Relaxed structures: Hg2MoO4

In a sheet of Hg2MoO4, every Mo atom was replaced by Cr or W. Each began in the structure of Hg2MoO4, and the atoms and the in-plane lattice relaxed within its symmetry.

A sheet of Hg2MoO4, relaxed in PBE (Quantum ESPRESSO):
14
Lattice="5.0032 0.1694 0 -0.998 7.9499 0 0 0 17.532" pbc="T T F"
O 4.483 1.291 6.488
O 2.023 6.913 6.488
Hg 1.137 2.783 7.333
Hg 0.367 5.251 7.333
Mo 3.752 0.127 7.556
O 2.258 1.149 8.189
O -0.754 6.886 8.189
O 4.76 1.233 9.343
O 1.747 6.97 9.343
Mo 1.251 0.042 9.976
Hg 3.638 2.868 10.2
Hg 2.868 5.336 10.2
O 1.982 1.206 11.044
O -0.478 6.829 11.044

A sheet of Hg2CrO4, relaxed in PBE (Quantum ESPRESSO) (doubtful):
14
Lattice="5.3406 -0.0751 0 -1.456 6.3546 0 0 0 17.4337" pbc="T T F"
O 5.164 0.586 5.674
O 1.391 5.656 5.674
Cr 4.005 -0.056 6.585
Hg 1.564 2.299 7.197
Hg -0.35 4.018 7.197
O 3.327 1.177 7.576
O 3.228 5.065 7.576
O 0.657 1.214 9.858
O 0.558 5.103 9.858
Hg 4.235 2.261 10.237
Hg 2.32 3.98 10.237
Cr 1.335 -0.019 10.849
O 2.493 0.624 11.759
O -1.279 5.693 11.759

A sheet of Hg2WO4, relaxed in PBE (Quantum ESPRESSO) (doubtful):
14
Lattice="4.9009 0.6451 0 -0.2061 7.6115 0 0 0 17.5563" pbc="T T F"
O 4.245 1.74 6.549
O 2.9 6.839 6.549
Hg 0.605 2.791 6.805
Hg 1.639 5.143 6.805
W 3.676 0.484 7.727
O 2.044 1.326 8.219
O 0.2 6.608 8.219
O 4.495 1.649 9.337
O 2.651 6.93 9.337
W 1.225 0.161 9.83
Hg 3.056 3.113 10.751
Hg 4.09 5.466 10.751
O 1.794 1.417 11.007
O 0.45 6.517 11.007

A sheet of Hg2CrO4, held on the lattice of Hg2MoO4, relaxed in PBE (Quantum ESPRESSO) (doubtful):
14
Lattice="5.0032 0.1693 0 -0.998 7.9496 0 0 0 17.532" pbc="T T F"
O 4.801 0.918 6.037
O 1.706 7.285 6.037
Cr 3.752 0.127 6.961
Hg 1.396 2.837 7.437
Hg 0.107 5.197 7.437
O 2.891 1.334 7.871
O 3.616 6.87 7.871
O 0.389 1.249 9.661
O 1.114 6.785 9.661
Hg 3.898 2.922 10.095
Hg 2.609 5.282 10.095
Cr 1.251 0.042 10.571
O 2.299 0.833 11.495
O -0.796 7.201 11.495
